Relaxed structures: GeSc4Te7

Biaxial strain was applied to GeSc4Te7 in the (0001) plane. Positive strain is tensile. Indices refer to the conventional cell of the ordered crystal (P-3m1). The atoms and the rest of the lattice relaxed, so that the only stress is the imposed one.

GeSc4Te7 (P-3m1), relaxed in vdW-DF-cx (SIESTA):
{"group": "P-3m1", "cell": {"a": 4.123, "c": 23.695}, "sites": [["Ge", "1a", 0, 0, 0], ["Sc", "2d", "1/3", "2/3", 0.5798], ["Sc", "2d", "1/3", "2/3", 0.8435], ["Te", "1b", 0, 0, 0.5], ["Te", "2c", 0, 0, 0.2215], ["Te", "2d", "1/3", "2/3", 0.0759], ["Te", "2d", "1/3", "2/3", 0.355]]}

GeSc4Te7 (P-3m1), -1.6% biaxial strain in the (0001) plane, relaxed in rev-vdW-DF2 (Quantum ESPRESSO):
{"group": "P-3m1", "cell": {"a": 4.062, "c": 23.975}, "sites": [["Ge", "1a", 0, 0, 0], ["Sc", "2d", "1/3", "2/3", 0.5795], ["Sc", "2d", "1/3", "2/3", 0.8449], ["Te", "1b", 0, 0, 0.5], ["Te", "2c", 0, 0, 0.2207], ["Te", "2d", "1/3", "2/3", 0.0747], ["Te", "2d", "1/3", "2/3", 0.3547]]}

GeSc4Te7 (P-3m1), -1.6% biaxial strain in the (0001) plane, relaxed in vdW-DF-cx (SIESTA):
{"group": "P-3m1", "cell": {"a": 4.057, "c": 23.958}, "sites": [["Ge", "1a", 0, 0, 0], ["Sc", "2d", "1/3", "2/3", 0.5797], ["Sc", "2d", "1/3", "2/3", 0.8438], ["Te", "1b", 0, 0, 0.5], ["Te", "2c", 0, 0, 0.2219], ["Te", "2d", "1/3", "2/3", 0.0759], ["Te", "2d", "1/3", "2/3", 0.3544]]}

GeSc4Te7 (P-3m1), -0.8% biaxial strain in the (0001) plane, relaxed in rev-vdW-DF2 (Quantum ESPRESSO):
{"group": "P-3m1", "cell": {"a": 4.095, "c": 23.85}, "sites": [["Ge", "1a", 0, 0, 0], ["Sc", "2d", "1/3", "2/3", 0.5795], ["Sc", "2d", "1/3", "2/3", 0.845], ["Te", "1b", 0, 0, 0.5], ["Te", "2c", 0, 0, 0.2202], ["Te", "2d", "1/3", "2/3", 0.0747], ["Te", "2d", "1/3", "2/3", 0.355]]}

GeSc4Te7 (P-3m1), -0.8% biaxial strain in the (0001) plane, relaxed in vdW-DF-cx (SIESTA):
{"group": "P-3m1", "cell": {"a": 4.09, "c": 23.819}, "sites": [["Ge", "1a", 0, 0, 0], ["Sc", "2d", "1/3", "2/3", 0.5798], ["Sc", "2d", "1/3", "2/3", 0.8436], ["Te", "1b", 0, 0, 0.5], ["Te", "2c", 0, 0, 0.2217], ["Te", "2d", "1/3", "2/3", 0.0759], ["Te", "2d", "1/3", "2/3", 0.3546]]}

GeSc4Te7 (P-3m1), +0.8% biaxial strain in the (0001) plane, relaxed in rev-vdW-DF2 (Quantum ESPRESSO):
{"group": "P-3m1", "cell": {"a": 4.161, "c": 23.607}, "sites": [["Ge", "1a", 0, 0, 0], ["Sc", "2d", "1/3", "2/3", 0.5796], ["Sc", "2d", "1/3", "2/3", 0.8452], ["Te", "1b", 0, 0, 0.5], ["Te", "2c", 0, 0, 0.2191], ["Te", "2d", "1/3", "2/3", 0.0745], ["Te", "2d", "1/3", "2/3", 0.3558]]}

GeSc4Te7 (P-3m1), +0.8% biaxial strain in the (0001) plane, relaxed in vdW-DF-cx (SIESTA):
{"group": "P-3m1", "cell": {"a": 4.156, "c": 23.591}, "sites": [["Ge", "1a", 0, 0, 0], ["Sc", "2d", "1/3", "2/3", 0.5798], ["Sc", "2d", "1/3", "2/3", 0.8436], ["Te", "1b", 0, 0, 0.5], ["Te", "2c", 0, 0, 0.2208], ["Te", "2d", "1/3", "2/3", 0.0758], ["Te", "2d", "1/3", "2/3", 0.3555]]}

GeSc4Te7 (P-3m1), +1.6% biaxial strain in the (0001) plane, relaxed in rev-vdW-DF2 (Quantum ESPRESSO):
{"group": "P-3m1", "cell": {"a": 4.194, "c": 23.488}, "sites": [["Ge", "1a", 0, 0, 0], ["Sc", "2d", "1/3", "2/3", 0.5797], ["Sc", "2d", "1/3", "2/3", 0.8452], ["Te", "1b", 0, 0, 0.5], ["Te", "2c", 0, 0, 0.2186], ["Te", "2d", "1/3", "2/3", 0.0745], ["Te", "2d", "1/3", "2/3", 0.3562]]}

GeSc4Te7 (P-3m1), +1.6% biaxial strain in the (0001) plane, relaxed in vdW-DF-cx (SIESTA):
{"group": "P-3m1", "cell": {"a": 4.189, "c": 23.475}, "sites": [["Ge", "1a", 0, 0, 0], ["Sc", "2d", "1/3", "2/3", 0.5798], ["Sc", "2d", "1/3", "2/3", 0.8439], ["Te", "1b", 0, 0, 0.5], ["Te", "2c", 0, 0, 0.2201], ["Te", "2d", "1/3", "2/3", 0.0756], ["Te", "2d", "1/3", "2/3", 0.356]]}

GeSc4Te7 (P-3m1), +1.6% biaxial strain in the (0001) plane, other dimensions held, relaxed in rev-vdW-DF2 (Quantum ESPRESSO):
{"group": "P-3m1", "cell": {"a": 4.194, "c": 23.727}, "sites": [["Ge", "1a", 0, 0, 0], ["Sc", "2d", "1/3", "2/3", 0.5793], ["Sc", "2d", "1/3", "2/3", 0.846], ["Te", "1b", 0, 0, 0.5], ["Te", "2c", 0, 0, 0.2173], ["Te", "2d", "1/3", "2/3", 0.0741], ["Te", "2d", "1/3", "2/3", 0.3571]]}

GeSc4Te7 (P-3m1), +1.6% biaxial strain in the (0001) plane, other dimensions held, relaxed in vdW-DF-cx (SIESTA):
{"group": "P-3m1", "cell": {"a": 4.189, "c": 23.709}, "sites": [["Ge", "1a", 0, 0, 0], ["Sc", "2d", "1/3", "2/3", 0.5795], ["Sc", "2d", "1/3", "2/3", 0.8447], ["Te", "1b", 0, 0, 0.5], ["Te", "2c", 0, 0, 0.2188], ["Te", "2d", "1/3", "2/3", 0.0752], ["Te", "2d", "1/3", "2/3", 0.3566]]}
